Relaxed structures: PtV2Te6

In PtV2Te6, every V atom was replaced by Nb or Ta. Each began in the structure of PtV2Te6, and the atoms and the lattice relaxed within its symmetry.

PtV2Te6 (C2/m), relaxed in rev-vdW-DF2 (VASP):
{"group": "C2/m", "cell": {"a": 13.837, "b": 3.699, "c": 8.936, "beta": 103.61}, "sites": [["Pt", "2a", 0, 0, 0], ["Te", "4i", 0.044, 0, 0.3121], ["Te", "4i", 0.1464, 0.5, 0.0578], ["Te", "4i", 0.1729, 0.5, 0.658], ["V", "4i", 0.194, 0.5, 0.3727]]}

PtV2Te6 (C2/m), relaxed in LDA (SIESTA):
{"group": "C2/m", "cell": {"a": 13.57, "b": 3.639, "c": 8.798, "beta": 103.41}, "sites": [["Pt", "2a", 0, 0, 0], ["Te", "4i", 0.0436, 0, 0.3138], ["Te", "4i", 0.1496, 0.5, 0.0564], ["Te", "4i", 0.1702, 0.5, 0.6593], ["V", "4i", 0.1953, 0.5, 0.3736]]}

PtNb2Te6 (C2/m), relaxed in r2SCAN+D3(BJ) (VASP):
{"group": "C2/m", "cell": {"a": 14.281, "b": 3.714, "c": 9.244, "beta": 104.44}, "sites": [["Nb", "4i", 0.1929, 0.5, 0.3735], ["Pt", "2a", 0, 0, 0], ["Te", "4i", 0.0378, 0, 0.2996], ["Te", "4i", 0.1401, 0.5, 0.0528], ["Te", "4i", 0.1713, 0.5, 0.6642]]}

PtNb2Te6 (C2/m), relaxed in rev-vdW-DF2 (VASP):
{"group": "C2/m", "cell": {"a": 14.336, "b": 3.689, "c": 9.242, "beta": 104.05}, "sites": [["Nb", "4i", 0.1937, 0.5, 0.3745], ["Pt", "2a", 0, 0, 0], ["Te", "4i", 0.0379, 0, 0.3018], ["Te", "4i", 0.1424, 0.5, 0.0537], ["Te", "4i", 0.1696, 0.5, 0.6657]]}

PtNb2Te6 (C2/m), relaxed in LDA (SIESTA):
{"group": "C2/m", "cell": {"a": 14.04, "b": 3.644, "c": 9.101, "beta": 104.07}, "sites": [["Nb", "4i", 0.1941, 0.5, 0.3737], ["Pt", "2a", 0, 0, 0], ["Te", "4i", 0.0367, 0, 0.3033], ["Te", "4i", 0.1453, 0.5, 0.0509], ["Te", "4i", 0.1671, 0.5, 0.6656]]}

PtTa2Te6 (C2/m), relaxed in r2SCAN+D3(BJ) (VASP):
{"group": "C2/m", "cell": {"a": 14.397, "b": 3.717, "c": 9.255, "beta": 105.24}, "sites": [["Pt", "2a", 0, 0, 0], ["Ta", "4i", 0.1929, 0.5, 0.3738], ["Te", "4i", 0.0394, 0, 0.3005], ["Te", "4i", 0.1392, 0.5, 0.0527], ["Te", "4i", 0.1719, 0.5, 0.663]]}

PtTa2Te6 (C2/m), relaxed in rev-vdW-DF2 (VASP):
{"group": "C2/m", "cell": {"a": 14.454, "b": 3.687, "c": 9.257, "beta": 104.83}, "sites": [["Pt", "2a", 0, 0, 0], ["Ta", "4i", 0.194, 0.5, 0.3755], ["Te", "4i", 0.0391, 0, 0.3023], ["Te", "4i", 0.1417, 0.5, 0.054], ["Te", "4i", 0.1701, 0.5, 0.6652]]}

PtTa2Te6 (C2/m), relaxed in LDA (SIESTA):
{"group": "C2/m", "cell": {"a": 14.137, "b": 3.618, "c": 9.101, "beta": 104.67}, "sites": [["Pt", "2a", 0, 0, 0], ["Ta", "4i", 0.1953, 0.5, 0.376], ["Te", "4i", 0.0381, 0, 0.3037], ["Te", "4i", 0.1454, 0.5, 0.0522], ["Te", "4i", 0.1666, 0.5, 0.6656]]}

PtTa2Te6 (C2/m), held on the lattice of PtV2Te6, relaxed in r2SCAN+D3(BJ) (VASP):
{"group": "C2/m", "cell": {"a": 13.833, "b": 3.707, "c": 8.954, "beta": 104.16}, "sites": [["Pt", "2a", 0, 0, 0], ["Ta", "4i", 0.1937, 0.5, 0.3733], ["Te", "4i", 0.037, 0, 0.3063], ["Te", "4i", 0.1433, 0.5, 0.0492], ["Te", "4i", 0.1678, 0.5, 0.6683]]}

PtTa2Te6 (C2/m), held on the lattice of PtV2Te6, relaxed in rev-vdW-DF2 (VASP):
{"group": "C2/m", "cell": {"a": 13.839, "b": 3.699, "c": 8.936, "beta": 103.61}, "sites": [["Pt", "2a", 0, 0, 0], ["Ta", "4i", 0.1945, 0.5, 0.3745], ["Te", "4i", 0.0369, 0, 0.3088], ["Te", "4i", 0.1456, 0.5, 0.0498], ["Te", "4i", 0.1663, 0.5, 0.671]]}

PtTa2Te6 (C2/m), held on the lattice of PtV2Te6, relaxed in LDA (SIESTA):
{"group": "C2/m", "cell": {"a": 13.572, "b": 3.639, "c": 8.797, "beta": 103.42}, "sites": [["Pt", "2a", 0, 0, 0], ["Ta", "4i", 0.1959, 0.5, 0.3746], ["Te", "4i", 0.037, 0, 0.3103], ["Te", "4i", 0.1486, 0.5, 0.0483], ["Te", "4i", 0.1638, 0.5, 0.6711]]}
